Relaxed structures: VMoO5

Films of VMoO5 with (010) faces were cut to different thicknesses. Each has the bulk's composition, and bare surfaces. Indices refer to the conventional cell of the ordered crystal (Cm). The in-plane lattice was held at the bulk's, and all atoms relaxed.

VMoO5 (Cm), relaxed in PBEsol:
{"group": "Cm", "cell": {"a": 9.361, "b": 3.719, "c": 6.338, "beta": 131.46}, "sites": [["Mo", "2a", 0.3676, 0.5, 0.3067], ["O", "2a", 0.0706, 0.5, 0.0503], ["O", "2a", 0.0857, 0, 0.3885], ["O", "2a", 0.2888, 0.5, 0.8957], ["O", "2a", 0.304, 0, 0.2472], ["O", "2a", 0.441, 0.5, 0.6547], ["V", "2a", 0.4989, 0.5, 0.9854]]}

The (010) surface of VMoO5 (Cm), 3.7 Å film, spin-polarized, relaxed in r2SCAN:
14
Lattice="7.0007 -0.006 0 -0.1307 6.3814 0 0 0 14.8595" pbc="T T F"
O 3.875 0.91 6.228
O 3.901 4.502 6.228
O 0.323 5.9 6.405
O 5.907 2.658 6.578
O 1.87 2.753 6.578
V 3.888 2.706 6.879
Mo 3.823 5.897 7.315
Mo 0.388 2.709 7.544
V 0.323 5.9 7.981
O 2.341 5.852 8.282
O 5.305 5.941 8.282
O 3.888 2.706 8.455
O 0.466 1.314 8.632
O 0.309 4.103 8.632

The (010) surface of VMoO5 (Cm), 3.7 Å film, spin-polarized, relaxed in PBEsol:
14
Lattice="7.016 -0.0003 0 -0.1258 6.3366 0 0 0 14.8595" pbc="T T F"
O 3.809 0.912 6.236
O 3.989 4.468 6.236
O 0.328 5.858 6.412
O 5.905 2.577 6.579
O 1.893 2.803 6.579
V 3.899 2.69 6.869
Mo 3.836 5.858 7.334
Mo 0.391 2.69 7.525
V 0.328 5.858 7.991
O 2.334 5.746 8.281
O 5.338 5.971 8.281
O 3.899 2.69 8.447
O 0.544 1.3 8.623
O 0.238 4.08 8.623

The (010) surface of VMoO5 (Cm), 5.6 Å film, relaxed in r2SCAN:
21
Lattice="7.0007 -0.006 0 -0.1307 6.3814 0 0 0 16.7189" pbc="T T F"
O 4.057 1.125 5.677
O 4.575 4.268 5.767
O 1.747 2.579 6.642
Mo 4.254 6.105 6.581
V 3.289 3.485 6.663
O 2.615 5.095 6.76
O 6.152 6.016 6.889
O 4.19 0.219 8.359
O 1.525 0.555 8.359
O 6.299 1.975 8.359
Mo 0.92 2.43 8.359
O 3.776 3.291 8.359
O 0.608 4.275 8.359
V 0.066 5.885 8.359
O 6.152 6.016 9.83
O 2.615 5.095 9.959
O 1.747 2.579 10.077
V 3.289 3.485 10.056
Mo 4.254 6.105 10.138
O 4.057 1.125 11.042
O 4.575 4.268 10.952

The (010) surface of VMoO5 (Cm), 5.6 Å film, relaxed in PBEsol:
21
Lattice="7.016 -0.0003 0 -0.1258 6.3366 0 0 0 16.7189" pbc="T T F"
O 4.027 1.159 5.718
O 4.598 4.249 5.763
Mo 4.26 6.061 6.582
O 1.755 2.578 6.651
V 3.332 3.422 6.664
O 2.643 5.032 6.775
O 6.156 6.003 6.873
O 4.199 0.196 8.359
O 1.537 0.549 8.359
O 6.333 1.937 8.359
Mo 0.937 2.428 8.359
O 3.816 3.233 8.359
O 0.574 4.265 8.359
V 0.041 5.884 8.359
O 6.156 6.003 9.846
O 2.643 5.032 9.944
O 1.755 2.578 10.068
V 3.332 3.422 10.055
Mo 4.26 6.061 10.137
O 4.027 1.159 11.001
O 4.598 4.249 10.956

The (010) surface of VMoO5 (Cm), 7.4 Å film, relaxed in r2SCAN:
28
Lattice="7.0007 -0.006 0 -0.1307 6.3814 0 0 0 18.5784" pbc="T T F"
O 3.107 5.033 5.83
O 6.125 6.195 6.413
O 3.882 1.383 6.493
O 1.592 2.919 6.469
Mo 4.349 5.975 6.672
V 3.457 3.068 6.78
O 4.891 3.902 6.919
O 6.358 1.889 8.101
Mo 0.822 2.86 8.13
O 1.499 0.629 8.195
O 0.273 4.563 8.19
V -0.112 6.354 8.209
O 2.945 3.04 8.522
O 4.421 6.033 8.485
O 0.986 2.845 10.093
O 6.38 6.228 10.056
O 3.839 1.369 10.388
V 3.453 3.16 10.37
O 4.934 3.816 10.383
Mo 4.257 6.048 10.449
O 2.793 5.083 10.477
O 1.456 0.715 11.659
V -0.109 6.262 11.799
Mo 0.914 2.788 11.906
O 0.317 4.576 12.085
O 5.027 6.107 12.11
O 2.69 3.007 12.166
O 6.673 1.84 12.748

The (010) surface of VMoO5 (Cm), 7.4 Å film, relaxed in PBEsol:
28
Lattice="7.016 -0.0003 0 -0.1258 6.3366 0 0 0 18.5784" pbc="T T F"
O 3.124 4.971 5.828
O 6.15 6.167 6.427
O 3.894 1.376 6.505
O 1.612 2.897 6.475
Mo 4.373 5.907 6.683
V 3.46 3.048 6.788
O 4.904 3.895 6.945
O 6.362 1.889 8.1
Mo 0.835 2.823 8.138
O 1.488 0.653 8.201
O 0.29 4.546 8.18
V -0.119 6.309 8.204
O 2.947 3.02 8.531
O 4.427 5.999 8.496
O 6.392 6.189 10.047
O 0.982 2.831 10.082
O 3.861 1.377 10.399
V 3.452 3.141 10.374
O 4.933 3.821 10.377
Mo 4.28 5.991 10.44
O 2.792 5.057 10.479
O 1.459 0.727 11.633
V -0.111 6.216 11.79
Mo 0.928 2.739 11.895
O 0.323 4.545 12.074
O 5.058 6.066 12.104
O 2.705 2.999 12.151
O 6.695 1.803 12.751

The (010) surface of VMoO5 (Cm), 9.3 Å film, relaxed in r2SCAN:
35
Lattice="7.0007 -0.006 0 -0.1307 6.3814 0 0 0 20.4379" pbc="T T F"
O 3.272 4.869 5.651
O 3.897 1.384 6.225
O 1.486 2.956 6.546
V 3.529 3.088 6.611
Mo 4.39 5.987 6.554
O 6.187 6.206 6.642
O 4.966 3.81 6.925
Mo 0.906 2.946 8.245
O 1.547 0.618 8.308
O 6.439 1.918 8.345
O 4.132 5.999 8.312
V 0.035 0.089 8.433
O 2.977 3.034 8.378
O 0.282 4.564 8.43
O 4.095 1.404 10.219
O 1.459 2.739 10.219
V 3.411 2.919 10.219
O 4.715 4.036 10.219
O 2.412 5.241 10.219
Mo 3.977 5.853 10.219
O 6.341 6.31 10.219
V 0.035 0.089 12.005
O 0.282 4.564 12.008
O 1.547 0.618 12.13
O 6.439 1.918 12.093
O 2.977 3.034 12.06
O 4.132 5.999 12.126
Mo 0.906 2.946 12.193
O 4.966 3.81 13.513
V 3.529 3.088 13.826
O 6.187 6.206 13.796
O 1.486 2.956 13.891
Mo 4.39 5.987 13.884
O 3.897 1.384 14.213
O 3.272 4.869 14.787

The (010) surface of VMoO5 (Cm), 9.3 Å film, relaxed in PBEsol:
35
Lattice="7.016 -0.0003 0 -0.1258 6.3366 0 0 0 20.4379" pbc="T T F"
O 3.273 4.809 5.63
O 3.925 1.369 6.236
O 1.521 2.928 6.549
V 3.52 3.05 6.609
Mo 4.408 5.892 6.567
O 6.212 6.163 6.681
O 4.958 3.832 6.933
O 1.54 0.641 8.325
O 6.451 1.923 8.346
Mo 0.93 2.913 8.256
O 4.113 5.963 8.317
V 0.021 0.094 8.435
O 2.997 3.009 8.38
O 0.313 4.543 8.429
O 4.106 1.417 10.219
O 1.466 2.725 10.219
V 3.419 2.941 10.219
O 4.744 4.032 10.219
O 2.43 5.181 10.219
Mo 3.992 5.841 10.219
O 6.331 6.269 10.219
V 0.021 0.094 12.002
O 0.313 4.543 12.009
O 1.54 0.641 12.113
O 6.451 1.923 12.092
O 2.997 3.009 12.058
O 4.113 5.963 12.121
Mo 0.93 2.913 12.182
O 4.958 3.832 13.505
V 3.52 3.05 13.829
O 6.212 6.163 13.757
O 1.521 2.928 13.889
Mo 4.408 5.892 13.87
O 3.925 1.369 14.202
O 3.273 4.809 14.808
